Crystal record: K2Sc2TeSeS2 (Cm)

K2Sc2TeSeS2 was derived from KScS2 (R-3m) by replacing 50% of the S by Te in an ordered pattern, then replacing 50% of the Te by Se in an ordered pattern.

How was it computed?
The geometry is from r2SCAN (VASP, 450 eV cutoff) under symmetry constraints. Single-point runs followed with the hybrid HSE06 (VASP). Values from PBEsol (VASP) follow a separate relaxation.

Computing times, on virtual CPUs of a shared Intel Xeon server
Method | k-points | One run
r2SCAN (VASP) | 7×4×7 | not given
PBEsol (VASP) | 7×4×7 | not given
TASK (GPAW) | 7×4×7 | 88 min on 2 CPUs
DD-PBE0 (VASP) | 4×2×4 | not given
HSE06 (VASP) | 4×2×4 | not given
One run is the wall time to compute the 8-atom cell from scratch, at fixed geometry with those k-points, plus any analysis of its bands, orbitals and charges, which differs between methods. One run of DD-PBE0 (VASP) leaves out the run for its permittivity.

Spin-orbit coupling is left out of the properties listed below, though the crystal holds Te. The formation energy's elemental references include the S8 molecule.

Where are the atoms?
The crystal is monoclinic (Cm). Its primitive cell in JSON:
{"lattice_angstrom": [[0.0, -3.9899, 0.0], [-0.3813, 0.0, -6.8806], [7.6235, 1.995, 0.6325]], "species": ["Se", "S", "S", "Te", "K", "K", "Sc", "Sc"], "fractional": [[0.3558, 0.1157, 0.7115], [0.8401, 0.6128, 0.6801], [0.6638, 0.8932, 0.3276], [0.1413, 0.3839, 0.2827], [0.0042, 0.9701, 0.0084], [0.4856, 0.5198, 0.9712], [0.7562, 0.2439, 0.5124], [0.253, 0.7606, 0.506]]}

What is known of its stability?
At 0 K, PBEsol finds no imaginary vibration at the zone centre. Its r2SCAN energy of mixing from KScTeS and KScSeS in the C2/m structure is +5 meV/atom.

What does the calculation predict?
Band gap (eV): r2SCAN gives 1.31, HSE06 gives 1.85, PBEsol gives 0.82
Formation energy (eV/atom): r2SCAN gives −1.827, PBEsol gives −1.585
Volume per atom (Å³): r2SCAN gives 26.04, PBEsol gives 25.16
Bulk modulus (GPa): r2SCAN gives 43, PBEsol gives 42

In r2SCAN the gap is indirect; the conduction edge is mainly Sc d.